Crystal record: Tm3Ni6Al2 (Im-3m)

The starting structure is Materials Project mp-1191848.

VASP relaxed the atoms and the lattice in PBE, with PBE PAW potentials (Al, Ni_pv, Tm_3), a 520 eV cutoff, Gaussian smearing of 0.1 eV and 4×4×4 k-points along the computed cell's own vectors. The spins are collinear and spin–orbit coupling is left out, so no moment has an orbital part. An atom's moment is the part within a sphere round it, so the atoms' moments needn't add up to the cell's.

Computing times, on virtual CPUs of a shared Intel Xeon server
Method | k-points | Work | Runs | Total CPU time
PBE (VASP) | 4×4×4 | 1 cell of 22 atoms, relaxed | 4 | 2.4 h
A total includes any relaxation, mostly from another method's geometry, and further runs for band edges, spin states, other properties or references, whose cells and meshes can differ.

The 4f electrons of Tm are frozen in the core, as in Tm³⁺, so no computed moment includes theirs. By Hund's rules the free ion has 7 μB, from spin and orbit together, and a crystal's field can lower that. The PBE formation energy is against the pure elements, each relaxed by the same method, and has no fitted corrections. In a test on known compounds, such values lay typically 0.05 eV per atom from measured enthalpies, and over 0.18 in one case of ten. It doesn't show whether the crystal is stable against other compounds.

Property | Method and value
Net spin moment of the 22-atom cell, without the 4f electrons of Tm | PBE gives 0.00 μB
Formation energy | PBE gives −0.597 eV/atom
Volume | PBE gives 15.65 Å³ per atom

In PBE the state given has no atom with a moment of 0.1 μB or more, and no gap or one of under 0.1 eV. Its spins started with sizes of 1.5 μB on Ni. The crystal was first relaxed from a start with parallel spins, and two other patterns of signs were then tried at that geometry. Both ended with much the same moments as the first. An order that wasn't tried may lie lower. The relaxation kept the symmetry of the atoms and their starting spins. Any distortions of under 0.02 Å were then averaged out.

The crystal is cubic, Im-3m (No. 229), with a = 8.830 Å. These and the sites are of the conventional cell, and the computed one has 22 atoms.

Element | Site | Position | Spin moment in PBE, without the 4f electrons of Tm (μB)
Al | 8c | 1/4, 1/4, 1/4 | 0.00
Ni | 24h | 0, 0.3351, 0.3351 | 0.00
Tm | 12e | 0, 0, 0.2923 | 0.00